Crystal record: Y2Sc3Al3N8 (Pmm2)

This crystal was derived from Y2Sc3In3N8 (Pmm2; itself made from ScN by substitution) by replacing In by Al.

How was it computed?
We optimised the atoms and lattice with plane-wave PBE in our DFT code, keeping the symmetry. We then ran the hybrid r2SCANh (VASP) on the result. For comparison we relaxed it with the machine-learned potential PET-OMat-S.

Computing times, on virtual CPUs of a shared Intel Xeon (Granite Rapids) server
Method | k-points | One run
PBE (our DFT code) | 8×6×2 | 1.7 min on 1 CPU
r2SCAN (our DFT code) | 8×6×2 | 2.1 min on 2 CPUs
r2SCANh (VASP) | 5×3×1 | not given
PET-OMat-S | n/a | under 1 s on 1 CPU
One run is the wall time to compute the 16-atom cell from scratch, at fixed geometry with those k-points, plus any analysis of its bands, orbitals and charges, which differs between methods.

A machine-learned potential finds that this structure, once disturbed, distorts and gains at least 8 meV per atom.

Where are the atoms?
data_Y2Sc3Al3N8
_symmetry_space_group_name_H-M 'Pmm2'
_symmetry_Int_Tables_number 25
_cell_length_a 3.128
_cell_length_b 4.61
_cell_length_c 12.597
_cell_angle_alpha 90
_cell_angle_beta 90
_cell_angle_gamma 90
loop_
_atom_site_label
_atom_site_fract_x
_atom_site_fract_y
_atom_site_fract_z
N1 0 0.5 0.9872
N2 0.5 0 0.8789
N3 0 0.5 0.7561
N4 0.5 0 0.6384
N5 0 0.5 0.521
N6 0.5 0 0.3563
N7 0 0.5 0.2358
N8 0.5 0 0.1275
Sc1 0 0 0.9985
Sc2 0 0 0.7584
Sc3 0.5 0.5 0.1158
Y1 0 0 0.5081
Y2 0.5 0.5 0.3673
Al1 0.5 0.5 0.8745
Al2 0.5 0.5 0.6358
Al3 0 0 0.2405

What is known of its stability?
At 0 K, PBE finds it unstable, with imaginary vibration at the zone centre (down to 213i cm⁻¹).

What does the calculation predict?
Property | PBE | r2SCANh | PET-OMat-S
Band gap (eV) | 0.55 | 1.58 | n/a
Formation energy (eV/atom) | −1.369 | n/a | −1.455
Volume per atom (Å³) | 11.35 | n/a | 11.35
Harmonic-mean electron mass (m_e) | 0.337 | n/a | n/a

In PBE the gap is direct; the valence edge is mainly N p; the conduction edge is mainly Sc d and Y d.